Computed properties of La3SnSb2 (Immm)

The starting structure is a calculated one from the Alexandria database (agm003417921).

How was it computed?
The geometry is from r2SCAN (our DFT code, 500 eV cutoff) under symmetry constraints. Single-point runs followed with the hybrid HSE06 (our DFT code). Values from PBEsol (our DFT code) and the machine-learned potential PET-MAD-S 1.6 follow a separate relaxation.

Computing times, on virtual CPUs of a shared AMD EPYC server
Method | k-points | One run
r2SCAN (our DFT code) | 8×8×8 | 2 min on 1 CPU
r2SCAN (VASP) | 8×8×8 | not given
PBEsol (our DFT code) | 8×8×8 | 75 s on 1 CPU
r2SCAN+SOC (our DFT code) | 8×8×8 | 2.4 min on 2 CPUs
HSE06 (our DFT code) | 8×8×8 | 90 s on 12 CPUs
HSE12s (our DFT code) | 8×8×8 | 58 s on 12 CPUs
PET-MAD-S 1.6 | n/a | under 1 s on 1 CPU
One run is the wall time to compute the 6-atom cell from scratch, at fixed geometry with those k-points, plus any analysis of its bands, orbitals and charges, which differs between methods.

HSE06 tends to make a metal's bands too wide and its moments too large, so a GGA is often nearer to measurement. The density of states is a broadened average over interpolated bands, and can be 20% or more from the value at the Fermi level itself.

Where are the atoms?
data_La3SnSb2
_symmetry_space_group_name_H-M 'Immm'
_symmetry_Int_Tables_number 71
_cell_length_a 4.571
_cell_length_b 6.556
_cell_length_c 14.176
_cell_angle_alpha 90
_cell_angle_beta 90
_cell_angle_gamma 90
loop_
_atom_site_label
_atom_site_fract_x
_atom_site_fract_y
_atom_site_fract_z
Sn1 0 0.5 0
Sb1 0.5 0 0.166
La1 0 0 0
La2 0 0 0.329

What does the calculation predict?
Property | r2SCAN | HSE06 | PBEsol | PET-MAD-S 1.6
Formation energy (eV/atom) | −1.243 | n/a | −1.023 | −1.219
Volume per atom (Å³) | 35.40 | n/a | 33.57 | 35.34
Bulk modulus (GPa) | n/a | n/a | 55 | 45
Density of states at E_F (states/eV per atom) | 0.57 | 0.46 | 0.56 | n/a
Shear modulus (GPa) | n/a | n/a | 23 | 22
Debye temperature from elasticity (K) | n/a | n/a | 195 | 194
Highest phonon at Γ (cm⁻¹) | n/a | n/a | 141 | 122

It has no band gap in r2SCAN, and the states at the Fermi level are mainly Sn p and La d. It has none in HSE06 or HSE12s either. MS-B86bl in the program VASP has no result, as it failed a test of convergence.

What is known of its stability?
At 0 K, PBEsol finds no imaginary vibration at the zone centre.